Li3Ag6Au2 (C2/m)

Li3Ag6Au2 was modelled from Pd3Au8 (C2/m) by replacing Pd by Li, then replacing 75% of the Au by Ag in an ordered pattern.

VASP relaxed the cell in r2SCAN, with PBE PAW potentials (Li_sv, Ag, Au), a 520 eV cutoff, Gaussian smearing of 0.1 eV. A copy was also relaxed with PBEsol (VASP) and the machine-learned potential PET-OMAD-S.

Computing times, on virtual CPUs of a shared Intel Xeon server
Method | k-points | One run
r2SCAN (VASP) | 9×9×3 | not given
r2SCAN (GPAW) | 9×9×3 | 5.4 min on 8 CPUs
PBEsol (VASP) | 9×9×3 | not given
OFR2 (VASP) | 9×9×3 | not given
PET-OMAD-S | n/a | under 1 s on 1 CPU
One run is the wall time to compute the 11-atom cell from scratch, at fixed geometry with those k-points, plus any analysis of its bands, orbitals and charges, which differs between methods.

The density of states is a broadened average over interpolated bands, and can be 20% or more from the value at the Fermi level itself.

data_Li3Ag6Au2
_symmetry_space_group_name_H-M 'C2/m'
_symmetry_Int_Tables_number 12
_cell_length_a 8.963
_cell_length_b 4.079
_cell_length_c 10.299
_cell_angle_alpha 90
_cell_angle_beta 105.31
_cell_angle_gamma 90
loop_
_atom_site_label
_atom_site_fract_x
_atom_site_fract_y
_atom_site_fract_z
Li1 0 0 0
Li2 0.0981 0 0.6428
Au1 0.1789 0 0.2733
Ag1 0.724 0 0.089
Ag2 0.3649 0 0.545
Ag3 0.4522 0 0.183

At 0 K, PET-OMAD-S finds no imaginary vibration in a supercell of 44 atoms. Its r2SCAN energy of mixing from Li3Au8 and Li3Ag8 in the C2/m structure is −30 meV/atom.

Property | Method and value
Formation energy (eV/atom) | r2SCAN gives −0.226, PBEsol gives −0.217, PET-OMAD-S gives −0.208
Volume per atom (Å³) | r2SCAN gives 16.51, PBEsol gives 15.95, PET-OMAD-S gives 15.95
Bulk modulus (GPa) | PET-OMAD-S gives 85
Density of states within 0.4 eV of E_F (states/eV per atom) | r2SCAN gives 0.26, PBEsol gives 0.26

It has no band gap in r2SCAN.